Relaxed structures: ZnSe

In ZnSe, a fraction x of the Se atoms was replaced by S. Every composition used one cell of 8 atoms with 4 of these sites, and the atoms and the lattice relaxed.

Zn4Se3S (P-43m), relaxed in PBE (GPAW):
{"group": "P-43m", "cell": {"a": 5.655}, "sites": [["S", "1a", 0, 0, 0], ["Se", "3c", 0, 0.5, 0.5], ["Zn", "4e", 0.2434, 0.2434, 0.7566]]}
